Monoclinic Pb5S3Se2 from first principles

The starting structure is that of PbS (Fm-3m), with 2/5 of the S replaced by Se in one ordered arrangement.

Structure relaxed by r2SCAN in our DFT code. Also run on that structure: the hybrid HSE06 (our DFT code).

Computing times, on virtual CPUs of a shared AMD EPYC server
Method | k-points | One run
r2SCAN (our DFT code) | 6×6×6 | 2.2 min on 1 CPU
r2SCAN (VASP) | 6×6×6 | not given
GLLB-SC (GPAW) | 6×6×6 | not given
r2SCAN+rVV10 (VASP) | 6×6×6 | not given
TASK (VASP) | 6×6×6 | not given
HSE06 (our DFT code) | 3×3×3 | 56 s on 2 CPUs
One run is the wall time to compute the 10-atom cell from scratch, at fixed geometry with those k-points, plus any analysis of its bands, orbitals and charges, which differs between methods.

Spin-orbit coupling is left out of the properties listed below, though the crystal holds Pb. The formation energy's elemental references include the S8 molecule.

The crystal is monoclinic (C2/m). Its primitive cell in JSON:
{"lattice_angstrom": [[0.0, -4.2805, 0.0], [-7.0967, 2.1402, 0.0024], [-1.9324, 2.1402, -9.1371]], "species": ["S", "S", "S", "Se", "Se", "Pb", "Pb", "Pb", "Pb", "Pb"], "fractional": [[0.0, 0.0, 0.0], [0.399, 0.203, 0.5949], [0.601, 0.797, 0.4051], [0.2022, 0.6024, 0.8021], [0.7978, 0.3976, 0.1979], [0.4059, 0.7106, 0.1012], [0.5941, 0.2894, 0.8988], [0.8025, 0.9096, 0.6955], [0.0, 0.5, 0.5], [0.1975, 0.0904, 0.3045]]}

Band gap (eV): r2SCAN gives 0.68, HSE06 gives 0.83
Formation energy (eV/atom): r2SCAN gives −0.684
Volume per atom (Å³): r2SCAN gives 27.76

In r2SCAN the gap is nearly direct; the valence edge is mainly S p, Se p and Pb s; the conduction edge is mainly Pb p. PBEsol+SOC in the program VASP disagrees on the band gap, giving 0.00 eV. TASK in the program VASP disagrees on the band gap, giving 1.47 eV.

The polar vibrations of monochalcogenides of Ge, Sn or Pb are sensitive to the pseudopotential, the basis and, with a narrow gap or none, the k-mesh. Under one functional, two programs can differ on them by tens of cm⁻¹, and even on whether the cell is stable, so a difference between methods needn't come from the functional. At 0 K, r2SCAN finds no imaginary vibration at the zone centre.